Relaxed structures: CuGaGe2O6

One point defect at a time was put into CuGaGe2O6: O vacancy (4-fold site); Cu vacancy; Ge vacancy (site 1 of 2). The perfect cell has 40 atoms. Its lattice was held, and the atoms relaxed.

CuGaGe2O6 (R3), relaxed in LDA:
{"group": "R3", "cell": {"a": 4.967, "c": 13.152}, "sites": [["Cu", "3a", 0, 0, 0.245], ["Ga", "3a", 0, 0, 0.7041], ["Ge", "3a", 0, 0, 0.0005], ["Ge", "3a", 0, 0, 0.4946], ["O", "9b", 0.0074, 0.3624, 0.7571], ["O", "9b", 0.0207, 0.6243, 0.2625]]}

A neutral O vacancy (4-fold site) in CuGaGe2O6 (R3), 40-atom cell, relaxed in LDA:
39
Lattice="0 -5.7354 -4.384 -4.967 2.8677 -4.384 4.967 2.8677 -4.384" pbc="T T T"
Ge -2.52 -1.45 -10.908
Ge 2.48 -1.415 -10.9
Ge 0 2.847 -10.905
O 1.794 0.026 -9.964
O -0.884 1.495 -9.977
O -0.922 -1.531 -9.918
Ga 0.041 -0.01 -9.311
Ge -4.955 -2.866 -8.758
Ge 2.49 1.41 -8.762
Ge -2.444 1.274 -8.621
O 3.369 -3.15 -7.851
O -4.315 -1.334 -7.869
O 0.57 -1.347 -7.878
O 0.843 1.135 -7.869
O -1.635 -3.07 -7.832
O 3.486 0.141 -7.819
O -1.956 2.956 -7.812
O 1.016 4.453 -7.835
Cu -0.042 2.827 -7.615
Cu 2.465 -1.475 -7.498
Cu -2.091 -0.796 -7.5
Ge 0.03 -0.029 -6.463
O 1.713 -2.852 -5.685
O -0.875 -4.455 -5.579
O -0.953 -1.398 -5.56
O 1.612 -0.171 -5.564
O -3.288 -0.139 -5.642
O 4.267 1.426 -5.553
O -0.725 1.479 -5.584
O -3.432 2.938 -5.589
O 1.554 2.956 -5.596
Ga -0.001 -2.915 -4.883
Ga -2.499 1.447 -4.862
Ga 2.474 1.4 -4.898
Ge -0.029 2.862 -4.398
O 0.777 -1.695 -3.45
O -1.932 0.095 -3.463
O 1.013 1.607 -3.5
Cu -0.016 0.009 -3.214

A neutral Cu vacancy in CuGaGe2O6 (R3), 40-atom cell, relaxed in LDA:
{"group": "R3", "cell": {"a": 9.934, "c": 13.152}, "sites": [["Cu", "9b", 0.0028, 0.501, 0.7683], ["Ga", "3a", 0, 0, 0.2917], ["Ga", "9b", 0.0016, 0.5004, 0.2961], ["Ge", "3a", 0, 0, 0.5048], ["Ge", "3a", 0, 0, 0.9962], ["Ge", "9b", 0.0083, 0.5038, 0.5033], ["Ge", "9b", 0.1664, 0.3365, 0.3354], ["O", "9b", 0.0037, 0.82, 0.2413], ["O", "9b", 0.0043, 0.3227, 0.24], ["O", "9b", 0.0083, 0.6966, 0.7377], ["O", "9b", 0.0095, 0.8464, 0.9106], ["O", "9b", 0.0133, 0.2012, 0.7348], ["O", "9b", 0.0191, 0.1554, 0.4026], ["O", "9b", 0.1721, 0.1556, 0.5739], ["O", "9b", 0.1758, 0.0315, 0.0697]]}

A neutral Ge vacancy (site 1 of 2) in CuGaGe2O6 (R3), 40-atom cell, relaxed in LDA:
{"group": "R3", "cell": {"a": 9.934, "c": 13.152}, "sites": [["Cu", "3a", 0, 0, 0.812], ["Cu", "9b", 0.0429, 0.5304, 0.7417], ["Ga", "3a", 0, 0, 0.2942], ["Ga", "9b", 0.1622, 0.8219, 0.628], ["Ge", "3a", 0, 0, 0.5047], ["Ge", "9b", 0.1622, 0.3368, 0.3317], ["Ge", "9b", 0.163, 0.3353, 0.8404], ["O", "9b", 0.0038, 0.1543, 0.401], ["O", "9b", 0.0042, 0.3422, 0.9133], ["O", "9b", 0.0047, 0.1823, 0.7431], ["O", "9b", 0.0132, 0.8291, 0.2382], ["O", "9b", 0.021, 0.8476, 0.9055], ["O", "9b", 0.0242, 0.6689, 0.3995], ["O", "9b", 0.1685, 0.156, 0.5753], ["O", "9b", 0.1865, 0.4693, 0.7419]]}
